Relaxed structures: NaScF4

In NaScF4, every Na atom was replaced by Li or Ag. Each began in the structure of NaScF4, and the atoms and the lattice relaxed within its symmetry.

NaScF4 (R-3m), relaxed in r2SCAN (VASP):
{"group": "R-3m", "cell": {"a": 3.721, "c": 18.042}, "sites": [["F", "6c", 0, 0, 0.1106], ["F", "6c", 0, 0, 0.3599], ["Na", "3b", 0, 0, 0.5], ["Sc", "3a", 0, 0, 0]]}

NaScF4 (R-3m), relaxed in PBE (Quantum ESPRESSO):
{"group": "R-3m", "cell": {"a": 3.774, "c": 18.532}, "sites": [["F", "6c", 0, 0, 0.1079], ["F", "6c", 0, 0, 0.3584], ["Na", "3b", 0, 0, 0.5], ["Sc", "3a", 0, 0, 0]]}

NaScF4 (R-3m), relaxed in LDA (GPAW):
{"group": "R-3m", "cell": {"a": 3.646, "c": 17.719}, "sites": [["F", "6c", 0, 0, 0.1107], ["F", "6c", 0, 0, 0.3603], ["Na", "3b", 0, 0, 0.5], ["Sc", "3a", 0, 0, 0]]}

NaScF4 (R-3m), relaxed in rSCAN (GPAW):
{"group": "R-3m", "cell": {"a": 3.709, "c": 18.053}, "sites": [["F", "6c", 0, 0, 0.1098], ["F", "6c", 0, 0, 0.3597], ["Na", "3b", 0, 0, 0.5], ["Sc", "3a", 0, 0, 0]]}

LiScF4 (R-3m), unstable to distortion according to a learned potential, relaxed in LDA (GPAW):
{"group": "R-3m", "cell": {"a": 3.603, "c": 16.581}, "sites": [["F", "6c", 0, 0, 0.118], ["F", "6c", 0, 0, 0.3647], ["Li", "3b", 0, 0, 0.5], ["Sc", "3a", 0, 0, 0]]}

LiScF4 (R-3m), unstable to distortion according to a learned potential, relaxed in rSCAN (GPAW):
{"group": "R-3m", "cell": {"a": 3.661, "c": 17.056}, "sites": [["F", "6c", 0, 0, 0.1162], ["F", "6c", 0, 0, 0.3638], ["Li", "3b", 0, 0, 0.5], ["Sc", "3a", 0, 0, 0]]}

AgScF4 (R-3m), unstable to distortion according to a learned potential, relaxed in r2SCAN (VASP):
{"group": "R-3m", "cell": {"a": 3.739, "c": 19.424}, "sites": [["Ag", "3b", 0, 0, 0.5], ["F", "6c", 0, 0, 0.1033], ["F", "6c", 0, 0, 0.3568], ["Sc", "3a", 0, 0, 0]]}

AgScF4 (R-3m), unstable to distortion according to a learned potential, relaxed in LDA (GPAW):
{"group": "R-3m", "cell": {"a": 3.656, "c": 18.924}, "sites": [["Ag", "3b", 0, 0, 0.5], ["F", "6c", 0, 0, 0.1045], ["F", "6c", 0, 0, 0.3577], ["Sc", "3a", 0, 0, 0]]}

AgScF4 (R-3m), unstable to distortion according to a learned potential, relaxed in rSCAN (GPAW):
{"group": "R-3m", "cell": {"a": 3.725, "c": 19.4}, "sites": [["Ag", "3b", 0, 0, 0.5], ["F", "6c", 0, 0, 0.1029], ["F", "6c", 0, 0, 0.3567], ["Sc", "3a", 0, 0, 0]]}

AgScF4 (R-3m), held on the lattice of NaScF4, relaxed in r2SCAN (VASP):
{"group": "R-3m", "cell": {"a": 3.721, "c": 18.043}, "sites": [["Ag", "3b", 0, 0, 0.5], ["F", "6c", 0, 0, 0.109], ["F", "6c", 0, 0, 0.3566], ["Sc", "3a", 0, 0, 0]]}

AgScF4 (R-3m), held on the lattice of NaScF4, relaxed in PBE (Quantum ESPRESSO):
{"group": "R-3m", "cell": {"a": 3.774, "c": 18.532}, "sites": [["Ag", "3b", 0, 0, 0.5], ["F", "6c", 0, 0, 0.1066], ["F", "6c", 0, 0, 0.3558], ["Sc", "3a", 0, 0, 0]]}

AgScF4 (R-3m), held on the lattice of NaScF4, relaxed in LDA (GPAW):
{"group": "R-3m", "cell": {"a": 3.646, "c": 17.72}, "sites": [["Ag", "3b", 0, 0, 0.5], ["F", "6c", 0, 0, 0.1094], ["F", "6c", 0, 0, 0.3572], ["Sc", "3a", 0, 0, 0]]}

AgScF4 (R-3m), held on the lattice of NaScF4, relaxed in rSCAN (GPAW):
{"group": "R-3m", "cell": {"a": 3.709, "c": 18.053}, "sites": [["Ag", "3b", 0, 0, 0.5], ["F", "6c", 0, 0, 0.1083], ["F", "6c", 0, 0, 0.3567], ["Sc", "3a", 0, 0, 0]]}
